Relaxed structures: K2TaNbO6

One point defect at a time was put into K2TaNbO6: O vacancy (next to 2 Ta); Li interstitial. The perfect cell has 30 atoms. Its lattice was held, and the atoms relaxed.

A neutral O vacancy (next to 2 Ta) in K2TaNbO6 (P4/mmm), 30-atom cell, spin-polarized, relaxed in PBEsol (VASP):
{"group": "P2/m", "cell": {"a": 5.64, "b": 7.977, "c": 8.918, "beta": 108.43}, "sites": [["K", "2i", 0, 0.2608, 0], ["K", "4o", 0.3326, 0.2595, 0.6681], ["Nb", "1e", 0.5, 0.5, 0], ["Nb", "2n", 0.169, 0.5, 0.3347], ["O", "1c", 0, 0, 0.5], ["O", "1f", 0, 0.5, 0.5], ["O", "1h", 0.5, 0.5, 0.5], ["O", "2j", 0.5, 0.2475, 0], ["O", "2m", 0.159, 0, 0.843], ["O", "2m", 0.354, 0, 0.1795], ["O", "2n", 0.1633, 0.5, 0.832], ["O", "2n", 0.3339, 0.5, 0.1673], ["O", "4o", 0.1771, 0.2446, 0.3394], ["Ta", "1d", 0.5, 0, 0], ["Ta", "2m", 0.1446, 0, 0.3209]]}

A neutral Li interstitial in K2TaNbO6 (P4/mmm), 30-atom cell, relaxed in PBEsol (VASP):
{"group": "Cmmm", "cell": {"a": 5.64, "b": 16.92, "c": 7.977}, "sites": [["K", "4l", 0, 0.5, 0.2868], ["K", "8n", 0, 0.1659, 0.2541], ["Li", "2b", 0, 0.5, 0], ["Nb", "2d", 0, 0, 0.5], ["Nb", "4j", 0, 0.3319, 0.5], ["O", "4e", 0.25, 0.25, 0], ["O", "4f", 0.25, 0.25, 0.5], ["O", "4k", 0, 0, 0.2489], ["O", "8n", 0, 0.3331, 0.2488], ["O", "8p", 0.2418, 0.4194, 0], ["O", "8q", 0.2494, 0.0836, 0.5], ["Ta", "2a", 0, 0, 0], ["Ta", "4i", 0, 0.331, 0]]}
